Relaxed structures: CaCd3

The outermost plane of Ca on both faces of a (111) film of CaCd3 was replaced by Y, La or Bi. The film has 20 atoms in its cell. They relaxed, at the in-plane lattice that an earlier step gave it.

A (111) film of CaCd3, about 13 Å thick, relaxed in PBEsol (VASP):
20
Lattice="6.4438 0 0 -3.2219 5.5805 0 0 0 23.5228" pbc="T T F"
Ca 3.222 1.86 6.368
Cd 0 1.755 6.63
Cd -1.702 4.703 6.63
Cd 1.702 4.703 6.63
Ca 0 3.72 9.104
Cd 1.656 0.956 9.177
Cd 4.788 0.956 9.177
Cd 3.222 3.668 9.177
Ca 0 0 11.761
Cd 3.222 0 11.761
Cd -1.611 2.79 11.761
Cd 1.611 2.79 11.761
Cd 0 1.912 14.346
Cd -1.566 4.624 14.346
Cd 1.566 4.624 14.346
Ca 3.222 1.86 14.419
Cd 1.52 0.878 16.893
Cd 4.924 0.878 16.893
Cd 3.222 3.825 16.893
Ca 0 3.72 17.154

A (111) film of CaCd3, about 13 Å thick, with Y for the outermost Ca, relaxed in PBEsol (VASP):
20
Lattice="6.4438 0 0 -3.2219 5.5805 0 0 0 23.7877" pbc="T T F"
Cd 0 1.744 6.729
Y 3.222 1.86 6.689
Cd -1.712 4.709 6.729
Cd 1.712 4.709 6.729
Ca 0 3.72 9.203
Cd 1.643 0.949 9.301
Cd 4.8 0.949 9.301
Cd 3.222 3.683 9.301
Ca 0 0 11.894
Cd 3.222 0 11.894
Cd -1.611 2.79 11.894
Cd 1.611 2.79 11.894
Cd 0 1.898 14.487
Cd -1.579 4.632 14.487
Cd 1.579 4.632 14.487
Ca 3.222 1.86 14.585
Cd 1.51 0.872 17.058
Cd 4.933 0.872 17.058
Y 0 3.72 17.099
Cd 3.222 3.836 17.058

A (111) film of CaCd3, about 13 Å thick, with La for the outermost Ca, relaxed in PBEsol (VASP):
20
Lattice="6.4438 0 0 -3.2219 5.5805 0 0 0 23.7877" pbc="T T F"
La 3.222 1.86 6.412
Cd 0 1.737 6.818
Cd -1.718 4.712 6.818
Cd 1.718 4.712 6.818
Cd 1.681 0.97 9.299
Cd 4.763 0.97 9.299
Cd 3.222 3.64 9.299
Ca 0 3.72 9.253
Ca 0 0 11.894
Cd 3.222 0 11.894
Cd -1.611 2.79 11.894
Cd 1.611 2.79 11.894
Cd 0 1.941 14.489
Ca 3.222 1.86 14.535
Cd -1.541 4.61 14.489
Cd 1.541 4.61 14.489
Cd 1.504 0.869 16.969
Cd 4.939 0.869 16.969
Cd 3.222 3.843 16.969
La 0 3.72 17.376

A (111) film of CaCd3, about 13 Å thick, with Bi for the outermost Ca, relaxed in PBEsol (VASP):
20
Lattice="6.4438 0 0 -3.2219 5.5805 0 0 0 23.7877" pbc="T T F"
Cd 0 1.755 6.602
Cd -1.702 4.703 6.602
Cd 1.702 4.703 6.602
Bi 3.222 1.86 7.022
Ca 0 3.72 9.143
Cd 1.568 0.905 9.428
Cd 4.876 0.905 9.428
Cd 3.222 3.77 9.428
Ca 0 0 11.894
Cd 3.222 0 11.894
Cd -1.611 2.79 11.894
Cd 1.611 2.79 11.894
Cd 0 1.81 14.36
Cd -1.654 4.675 14.36
Cd 1.654 4.675 14.36
Ca 3.222 1.86 14.645
Bi 0 3.72 16.765
Cd 1.52 0.878 17.186
Cd 4.924 0.878 17.186
Cd 3.222 3.825 17.186
